Triclinic VNIF3 from first principles

VNIF3 was derived from VNICl3 (P-1) by replacing Cl by F.

The geometry is from rVV10 (our DFT code, 420 eV cutoff) under symmetry constraints. Values from the hybrid HSE06+D3(BJ) (our DFT code) follow a separate relaxation.

Computing times, on virtual CPUs of a shared AMD EPYC server
Method | k-points | One run
rVV10 (our DFT code) | 4×4×3 | 38 s on 1 CPU
r2SCAN+D3(BJ) (our DFT code) | 4×4×3 | 34 s on 1 CPU
mBEEF (VASP) | 4×4×3 | not given
r2SCANh (our DFT code) | 3×2×2 | 64 s on 1 CPU
HSE06+D3(BJ) (our DFT code) | 3×3×2 | 68 s on 1 CPU
One run is the wall time to compute the 12-atom cell from scratch, at fixed geometry with those k-points, plus any analysis of its bands, orbitals and charges, which differs between methods. Semilocal runs correct the energies, forces and stresses of HSE06+D3(BJ) (our DFT code) for a coarse k-mesh, and a single run's time leaves them out.

A machine-learned potential finds that this structure, once disturbed, distorts and gains at least 34 meV per atom. Spin-orbit coupling is left out of the properties listed below, though the crystal holds I. The formation energy's elemental references include the I2 molecule. HSE06+D3(BJ) (our DFT code): In tests on layered crystals, this functional made a layer's own lattice about 1% too small, and put the layers about 3% too close. The HSE06+D3(BJ) k-mesh is coarse, which can put its gap about 0.05 eV off. The geometry comes from the rVV10 functional, which tends to make lattice constants too large, by up to about 3%.

The crystal is triclinic (P-1). Its primitive cell in fractional coordinates:
a, b, c = 4.936, 7.317, 7.529 Å; α, β, γ = 64.27°, 83.19°, 66.07°
N 0.232 0.8823 0.2371
N 0.768 0.1177 0.7629
F 0.1615 0.8208 0.6166
F 0.8385 0.1792 0.3834
F 0.2636 0.2717 0.1578
F 0.7364 0.7283 0.8422
F 0.3405 0.1399 0.5588
F 0.6595 0.8601 0.4412
V 0.2577 0.0186 0.3548
V 0.7423 0.9814 0.6452
I 0.2269 0.6399 0.1866
I 0.7731 0.3601 0.8134

Band gap (eV): rVV10 gives 1.12, HSE06+D3(BJ) gives 2.90
Formation energy (eV/atom): rVV10 gives −1.839, HSE06+D3(BJ) gives −1.764
Volume per atom (Å³): rVV10 gives 18.61, HSE06+D3(BJ) gives 18.56
Bulk modulus (GPa): rVV10 gives 20, HSE06+D3(BJ) gives 17

In rVV10 the gap is nearly direct; the valence edge is mainly I p and V d; the conduction edge is mainly V d.

At 0 K, rVV10 finds no imaginary vibration at the zone centre.